Relaxed structures: RbSnInCl6

In RbSnInCl6, a fraction x of the Cl atoms was replaced by Br. Every composition used one cell of 9 atoms with 6 of these sites, and the atoms and the lattice relaxed.

RbSnInCl6 (P312), relaxed in PBEsol (our DFT code):
{"group": "P312", "cell": {"a": 7.037, "c": 6.988}, "sites": [["Cl", "6l", 0.0321, 0.3848, 0.2887], ["In", "1d", "1/3", "2/3", 0.5], ["Rb", "1a", 0, 0, 0], ["Sn", "1f", "2/3", "1/3", 0.5]]}

RbSnInCl6 (P312), relaxed in WC (Quantum ESPRESSO):
{"group": "P312", "cell": {"a": 7.045, "c": 7.094}, "sites": [["Cl", "6l", 0.0319, 0.3842, 0.2915], ["In", "1d", "1/3", "2/3", 0.5], ["Rb", "1a", 0, 0, 0], ["Sn", "1f", "2/3", "1/3", 0.5]]}

RbSnInCl6 (P312), relaxed in optPBE-vdW (VASP):
{"group": "P312", "cell": {"a": 7.197, "c": 6.688}, "sites": [["Cl", "6l", 0.032, 0.3895, 0.2747], ["In", "1d", "1/3", "2/3", 0.5], ["Rb", "1a", 0, 0, 0], ["Sn", "1f", "2/3", "1/3", 0.5]]}

RbSnInCl6 (P312), relaxed in HISS (our DFT code):
{"group": "P312", "cell": {"a": 7.088, "c": 7.057}, "sites": [["Cl", "6l", 0.0351, 0.3861, 0.2932], ["In", "1d", "1/3", "2/3", 0.5], ["Rb", "1a", 0, 0, 0], ["Sn", "1f", "2/3", "1/3", 0.5]]}

RbSnInCl6 (P312), relaxed in vdW-DF-cx (SIESTA):
{"group": "P312", "cell": {"a": 7.16, "c": 6.641}, "sites": [["Cl", "6l", 0.031, 0.3921, 0.2721], ["In", "1d", "1/3", "2/3", 0.5], ["Rb", "1a", 0, 0, 0], ["Sn", "1f", "2/3", "1/3", 0.5]]}

RbSnInBr2Cl4 (C2), relaxed in r2SCAN (our DFT code):
{"group": "C2", "cell": {"a": 7.54, "b": 11.693, "c": 7.183, "beta": 94.76}, "sites": [["Br", "4c", 0.2399, 0.3186, 0.2448], ["Cl", "4c", 0.157, 0.4881, 0.6886], ["Cl", "4c", 0.1862, 0.1817, 0.6947], ["In", "2b", 0, 0.3257, 0.5], ["Rb", "2a", 0, 0.0255, 0], ["Sn", "2b", 0, 0.6719, 0.5]]}

RbSnInBr2Cl4 (C2), relaxed in HISS (our DFT code):
{"group": "C2", "cell": {"a": 7.384, "b": 12.062, "c": 7.211, "beta": 93.39}, "sites": [["Br", "4c", 0.2389, 0.8206, 0.7386], ["Cl", "4c", 0.1504, 0.4835, 0.6914], ["Cl", "4c", 0.1767, 0.1877, 0.695], ["In", "2b", 0, 0.3286, 0.5], ["Rb", "2a", 0, 0.0222, 0], ["Sn", "2b", 0, 0.6657, 0.5]]}

RbSnInBr2Cl4 (C2), relaxed in HSE06 (our DFT code):
{"group": "C2", "cell": {"a": 7.376, "b": 12.217, "c": 7.257, "beta": 93.2}, "sites": [["Br", "4c", 0.233, 0.8201, 0.7357], ["Cl", "4c", 0.1486, 0.4827, 0.6936], ["Cl", "4c", 0.1763, 0.1891, 0.6961], ["In", "2b", 0, 0.3294, 0.5], ["Rb", "2a", 0, 0.0219, 0], ["Sn", "2b", 0, 0.6649, 0.5]]}

RbSnInBr4Cl2 (C2), relaxed in WC (Quantum ESPRESSO):
{"group": "C2", "cell": {"a": 7.151, "b": 12.736, "c": 7.359, "beta": 92.72}, "sites": [["Br", "4c", 0.1163, 0.5124, 0.2785], ["Br", "4c", 0.1461, 0.807, 0.2781], ["Cl", "4c", 0.1923, 0.174, 0.31], ["In", "2b", 0, 0.6642, 0.5], ["Rb", "2a", 0, 0.0188, 0], ["Sn", "2b", 0, 0.3303, 0.5]]}

RbSnInBr4Cl2 (C2), relaxed in optPBE-vdW (VASP):
{"group": "C2", "cell": {"a": 7.329, "b": 12.945, "c": 7.041, "beta": 91.8}, "sites": [["Br", "4c", 0.1179, 0.5119, 0.2662], ["Br", "4c", 0.1526, 0.8055, 0.2617], ["Cl", "4c", 0.1996, 0.176, 0.2965], ["In", "2b", 0, 0.6653, 0.5], ["Rb", "2a", 0, 0.0176, 0], ["Sn", "2b", 0, 0.3304, 0.5]]}

RbSnInBr4Cl2 (C2), relaxed in HISS (our DFT code):
{"group": "C2", "cell": {"a": 7.19, "b": 12.808, "c": 7.339, "beta": 92.64}, "sites": [["Br", "4c", 0.1173, 0.5138, 0.2807], ["Br", "4c", 0.1446, 0.8063, 0.2799], ["Cl", "4c", 0.196, 0.1734, 0.3122], ["In", "2b", 0, 0.6642, 0.5], ["Rb", "2a", 0, 0.0182, 0], ["Sn", "2b", 0, 0.3305, 0.5]]}

RbSnInBr4Cl2 (C2), relaxed in HSE06 (our DFT code):
{"group": "C2", "cell": {"a": 7.237, "b": 12.861, "c": 7.384, "beta": 92.54}, "sites": [["Br", "4c", 0.1166, 0.5132, 0.2806], ["Br", "4c", 0.1465, 0.8061, 0.2797], ["Cl", "4c", 0.1966, 0.1742, 0.3114], ["In", "2b", 0, 0.6643, 0.5], ["Rb", "2a", 0, 0.0185, 0], ["Sn", "2b", 0, 0.3304, 0.5]]}

RbSnInBr4Cl2 (C2), relaxed in vdW-DF-cx (SIESTA):
{"group": "C2", "cell": {"a": 7.26, "b": 12.891, "c": 6.949, "beta": 91.7}, "sites": [["Br", "4c", 0.1126, 0.5122, 0.2621], ["Br", "4c", 0.1552, 0.8032, 0.2576], ["Cl", "4c", 0.199, 0.1777, 0.2938], ["In", "2b", 0, 0.6655, 0.5], ["Rb", "2a", 0, 0.0172, 0], ["Sn", "2b", 0, 0.331, 0.5]]}

RbSnInBr5Cl (P1), relaxed in HISS (our DFT code) (doubtful: the cells may differ in a second way, such as a distortion that only some of them made, so their differences needn't come from the stated change):
9
Lattice="7.3143 -0.0274 -0.1631 -3.6807 6.3961 0.0654 -0.1639 -0.0189 7.2342" pbc="T T T"
Rb 3.493 6.339 0.189
Br -1.555 2.644 2.044
Br 2.023 3.735 1.988
Br -0.723 6.298 1.972
Sn 3.601 2.086 3.677
In -0.073 4.27 3.679
Cl 1.211 5.975 4.926
Br 0.808 2.271 5.118
Br -2.268 4.575 5.085

RbSnInBr5Cl (P1), relaxed in HSE06 (our DFT code) (doubtful: the cells may differ in a second way, such as a distortion that only some of them made, so their differences needn't come from the stated change):
9
Lattice="7.3745 -0.0258 -0.1651 -3.7095 6.4157 0.0704 -0.1645 -0.0143 7.3594" pbc="T T T"
Rb 3.518 6.366 0.114
Br 2.049 3.822 2.042
Br -0.805 6.303 2.037
Br -1.519 2.603 2.109
Sn 3.626 2.095 3.73
In -0.072 4.282 3.725
Cl 1.148 6.047 5.019
Br 0.902 2.324 5.217
Br -2.265 4.491 5.208

RbSnInBr6 (P312), relaxed in PBEsol (our DFT code):
{"group": "P312", "cell": {"a": 7.367, "c": 7.341}, "sites": [["Br", "6l", 0.0284, 0.383, 0.2842], ["In", "1d", "1/3", "2/3", 0.5], ["Rb", "1a", 0, 0, 0], ["Sn", "1f", "2/3", "1/3", 0.5]]}

RbSnInBr6 (P312), relaxed in WC (Quantum ESPRESSO):
{"group": "P312", "cell": {"a": 7.373, "c": 7.502}, "sites": [["Br", "6l", 0.0281, 0.3813, 0.2886], ["In", "1d", "1/3", "2/3", 0.5], ["Rb", "1a", 0, 0, 0], ["Sn", "1f", "2/3", "1/3", 0.5]]}

RbSnInBr6 (P312), relaxed in optPBE-vdW (VASP):
{"group": "P312", "cell": {"a": 7.548, "c": 7.101}, "sites": [["Br", "6l", 0.028, 0.387, 0.2714], ["In", "1d", "1/3", "2/3", 0.5], ["Rb", "1a", 0, 0, 0], ["Sn", "1f", "2/3", "1/3", 0.5]]}

RbSnInBr6 (P312), relaxed in HISS (our DFT code):
{"group": "P312", "cell": {"a": 7.417, "c": 7.466}, "sites": [["Br", "6l", 0.0313, 0.3833, 0.2902], ["In", "1d", "1/3", "2/3", 0.5], ["Rb", "1a", 0, 0, 0], ["Sn", "1f", "2/3", "1/3", 0.5]]}

RbSnInBr6 (P312), relaxed in HSE06 (our DFT code):
{"group": "P312", "cell": {"a": 7.459, "c": 7.509}, "sites": [["Br", "6l", 0.0303, 0.3841, 0.2897], ["In", "1d", "1/3", "2/3", 0.5], ["Rb", "1a", 0, 0, 0], ["Sn", "1f", "2/3", "1/3", 0.5]]}

RbSnInBr6 (P312), relaxed in vdW-DF-cx (SIESTA):
{"group": "P312", "cell": {"a": 7.489, "c": 7.005}, "sites": [["Br", "6l", 0.0275, 0.3908, 0.2678], ["In", "1d", "1/3", "2/3", 0.5], ["Rb", "1a", 0, 0, 0], ["Sn", "1f", "2/3", "1/3", 0.5]]}
